Triclinic C8H5BrN2O6 from first principles

C8H5BrN2O6 was built from C8H5ClN2O6 (P-1) by replacing Cl by Br.

How was it computed?
The geometry is from rVV10 (our DFT code, 420 eV cutoff) under symmetry constraints. Single-point runs followed with the hybrid HSE06+D3(BJ) (VASP).

Computing times, on virtual CPUs of a shared AMD EPYC server
Method | k-points | One run
rVV10 (our DFT code) | 4×2×2 | 47 s on 1 CPU
r2SCAN+D3(BJ) (VASP) | 4×2×2 | not given
v2-sregTM (VASP) | 4×2×2 | not given
HISS+SOC (our DFT code) | 2×1×1 | 89 s on 4 CPUs
HSE06+D3(BJ) (VASP) | 3×2×2 | not given
One run is the wall time to compute the 44-atom cell from scratch, at fixed geometry with those k-points, plus any analysis of its bands, orbitals and charges, which differs between methods. Semilocal runs correct the energies, forces and stresses of HSE06+D3(BJ) (VASP) for a coarse k-mesh, and a single run's time leaves them out.

The formation energy's elemental references include the Br2 molecule and diamond-cubic C. The HSE06+D3(BJ) k-mesh is coarse, which can put its gap about 0.05 eV off.

Where are the atoms?
data_C8H5BrN2O6
_symmetry_space_group_name_H-M 'P-1'
_symmetry_Int_Tables_number 2
_cell_length_a 4.79
_cell_length_b 9.453
_cell_length_c 11.619
_cell_angle_alpha 71.35
_cell_angle_beta 87.05
_cell_angle_gamma 88.37
loop_
_atom_site_label
_atom_site_fract_x
_atom_site_fract_y
_atom_site_fract_z
H1 0.2352 0.3887 0.6253
H2 0.6371 0.013 0.0717
H3 0.0689 0.5192 0.1933
H4 0.3416 0.3812 0.2029
H5 0.3042 0.5353 0.0646
C1 0.1939 0.2718 0.6741
C2 0.0069 0.1957 0.6273
C3 0.058 0.9551 0.3122
C4 0.9249 0.0242 0.2037
C5 0.2647 0.0477 0.8439
C6 0.3232 0.1979 0.7824
C7 0.4671 0.7277 0.1659
C8 0.2827 0.4984 0.164
N1 0.1137 0.7177 0.4897
N2 0.9836 0.1836 0.1348
O1 0.0299 0.3845 0.4407
O2 0.6488 0.2501 0.4888
O3 0.1969 0.2089 0.0672
O4 0.8144 0.278 0.1497
O5 0.4808 0.5783 0.2121
O6 0.3007 0.7973 0.0909
Br1 0.2909 0.0729 0.3719

What does the calculation predict?
Method | Band gap (eV) | Formation energy (eV/atom) | Volume per atom (Å³) | Bulk modulus (GPa)
rVV10 | 2.38 | −0.284 | 11.31 | 14
HSE06+D3(BJ) | 3.67 | n/a | n/a | n/a

In rVV10 the gap is nearly direct; the valence edge is mainly O p, C p and Br p; the conduction edge is mainly O p and N p. The machine-learned potential SevenNet-l3i5+D3(BJ) has no result, as it relaxes the crystal to another structure.

What is known of its stability?
At 0 K, rVV10 finds no imaginary vibration at the zone centre.